Ca3ZnO4 (P4/mmm)

This crystal was built from Ca3CdO4 (P4/mmm) by replacing Cd by Zn.

Method
The geometry is from PBEsol (420 eV cutoff) under symmetry constraints. Values from the machine-learned potential SevenNet-l3i5 and r2SCAN+rVV10 follow a separate relaxation.

Computing times, on virtual CPUs of a shared Intel Xeon (Granite Rapids) server
Method | k-points | One run
PBEsol | 7×7×3 | 13 s on 1 CPU
r2SCAN+rVV10 | 7×7×3 | 29 s on 1 CPU
SevenNet-l3i5 | n/a | 1.5 s on 1 CPU
One run is the wall time to compute the 8-atom cell from scratch, at fixed geometry with those k-points, plus any analysis of its bands, orbitals and charges, which differs between methods.

A machine-learned potential finds that this structure, once disturbed, distorts and gains at least 17 meV per atom.

Structure
The crystal is tetragonal (P4/mmm). Its primitive cell in extended XYZ format, in Å:
8
Lattice="3.3176 0 0 0 3.3176 0 0 0 9.1916" pbc="T T T"
O 0 0 2.156
O 1.659 1.659 0
O 0 0 7.035
O 1.659 1.659 4.596
Ca 1.659 1.659 7.011
Ca 0 0 4.596
Ca 1.659 1.659 2.181
Zn 0 0 0

Ca has 6 O at 2.18 to 2.44 Å; Zn has 6 O at 2.16 to 2.35 Å.

Properties
Band gap (eV): PBEsol gives 2.42, r2SCAN+rVV10 gives 3.01
Formation energy (eV/atom): PBEsol gives −2.575, r2SCAN+rVV10 gives −2.798
Volume per atom (Å³): PBEsol gives 12.65, SevenNet-l3i5 gives 13.20, r2SCAN+rVV10 gives 12.70
Bulk modulus (GPa): PBEsol gives 121, SevenNet-l3i5 gives 109
Harmonic-mean electron mass (m_e): PBEsol gives 0.385, r2SCAN+rVV10 gives 0.409
Shear modulus (GPa): PBEsol gives 77, SevenNet-l3i5 gives 68
Debye temperature from elasticity (K): PBEsol gives 614, SevenNet-l3i5 gives 580

In PBEsol the gap is indirect; the valence edge is mainly O p and Zn d; the conduction edge is mainly Zn s and O s.

Stability
At 0 K, PBEsol finds it unstable, with imaginary vibration at the zone centre (down to 163i cm⁻¹).